Relaxed structures: HfNbCN

In HfNbCN, one N atom in 7 was replaced by B, O or S. All runs used one cell of 28 atoms, in which the atoms and the lattice relaxed.

B substituting for N in HfNbCN (R3m), 1 in 7, relaxed in r2SCAN (VASP):
{"group": "R3", "cell": {"a": 8.451, "c": 15.743}, "sites": [["B", "3a", 0, 0, 0.6463], ["C", "3a", 0, 0, 0.1418], ["C", "9b", 0.0493, 0.8094, 0.8086], ["C", "9b", 0.1435, 0.4276, 0.1412], ["Hf", "3a", 0, 0, 0.8897], ["Hf", "9b", 0.0505, 0.8098, 0.5592], ["Hf", "9b", 0.1426, 0.4285, 0.8908], ["N", "9b", 0.0454, 0.8108, 0.3091], ["N", "9b", 0.1446, 0.4328, 0.6425], ["Nb", "3a", 0, 0, 0.3969], ["Nb", "9b", 0.0482, 0.8087, 0.0629], ["Nb", "9b", 0.1484, 0.4293, 0.3942]]}

B substituting for N in HfNbCN (R3m), 1 in 7, relaxed in LDA (VASP):
{"group": "R3", "cell": {"a": 8.354, "c": 15.551}, "sites": [["B", "3a", 0, 0, 0.7893], ["C", "3a", 0, 0, 0.2843], ["C", "9b", 0.0492, 0.8098, 0.9509], ["C", "9b", 0.1436, 0.4279, 0.284], ["Hf", "3a", 0, 0, 0.0332], ["Hf", "9b", 0.0499, 0.8085, 0.7017], ["Hf", "9b", 0.1423, 0.4286, 0.0344], ["N", "9b", 0.0457, 0.8104, 0.4526], ["N", "9b", 0.1442, 0.4319, 0.7861], ["Nb", "3a", 0, 0, 0.5386], ["Nb", "9b", 0.0477, 0.8086, 0.2048], ["Nb", "9b", 0.145, 0.4273, 0.537]]}

O substituting for N in HfNbCN (R3m), 1 in 7, relaxed in r2SCAN (VASP):
{"group": "R3", "cell": {"a": 8.426, "c": 15.735}, "sites": [["C", "3a", 0, 0, 0.429], ["C", "9b", 0.0483, 0.2386, 0.0945], ["C", "9b", 0.145, 0.7141, 0.4306], ["Hf", "3a", 0, 0, 0.6802], ["Hf", "9b", 0.0476, 0.2374, 0.3464], ["Hf", "9b", 0.1384, 0.7125, 0.6829], ["N", "9b", 0.0493, 0.2403, 0.5961], ["N", "9b", 0.1421, 0.7154, 0.9289], ["Nb", "3a", 0, 0, 0.1759], ["Nb", "9b", 0.0475, 0.2512, 0.8396], ["Nb", "9b", 0.1447, 0.7149, 0.1754], ["O", "3a", 0, 0, 0.9316]]}

O substituting for N in HfNbCN (R3m), 1 in 7, relaxed in LDA (VASP):
{"group": "R3", "cell": {"a": 8.332, "c": 15.516}, "sites": [["C", "3a", 0, 0, 0.1417], ["C", "9b", 0.0479, 0.8112, 0.8075], ["C", "9b", 0.1431, 0.4282, 0.1426], ["Hf", "3a", 0, 0, 0.8916], ["Hf", "9b", 0.0465, 0.8054, 0.5559], ["Hf", "9b", 0.1432, 0.4288, 0.8921], ["N", "9b", 0.0486, 0.809, 0.3099], ["N", "9b", 0.1426, 0.4268, 0.6429], ["Nb", "3a", 0, 0, 0.3946], ["Nb", "9b", 0.0474, 0.81, 0.0618], ["Nb", "9b", 0.1331, 0.4182, 0.3977], ["O", "3a", 0, 0, 0.641]]}

S substituting for N in HfNbCN (R3m), 1 in 7, relaxed in r2SCAN (VASP):
{"group": "R3", "cell": {"a": 8.51, "c": 15.911}, "sites": [["C", "3a", 0, 0, 0.1428], ["C", "9b", 0.0516, 0.815, 0.8066], ["C", "9b", 0.1485, 0.4287, 0.1452], ["Hf", "3a", 0, 0, 0.8902], ["Hf", "9b", 0.0484, 0.7983, 0.5518], ["Hf", "9b", 0.1431, 0.4315, 0.8915], ["N", "9b", 0.0458, 0.8098, 0.3089], ["N", "9b", 0.143, 0.431, 0.6412], ["Nb", "3a", 0, 0, 0.3964], ["Nb", "9b", 0.0485, 0.8137, 0.063], ["Nb", "9b", 0.1182, 0.4042, 0.3992], ["S", "3a", 0, 0, 0.6481]]}

S substituting for N in HfNbCN (R3m), 1 in 7, relaxed in LDA (VASP):
{"group": "R3", "cell": {"a": 8.416, "c": 15.682}, "sites": [["C", "3a", 0, 0, 0.8579], ["C", "9b", 0.0537, 0.2382, 0.5224], ["C", "9b", 0.1486, 0.7189, 0.8605], ["Hf", "3a", 0, 0, 0.1097], ["Hf", "9b", 0.0455, 0.2361, 0.7747], ["Hf", "9b", 0.1319, 0.716, 0.1139], ["N", "9b", 0.0457, 0.2356, 0.0242], ["N", "9b", 0.1428, 0.712, 0.357], ["Nb", "3a", 0, 0, 0.6045], ["Nb", "9b", 0.0505, 0.2611, 0.2679], ["Nb", "9b", 0.1449, 0.7133, 0.6046], ["S", "3a", 0, 0, 0.3522]]}
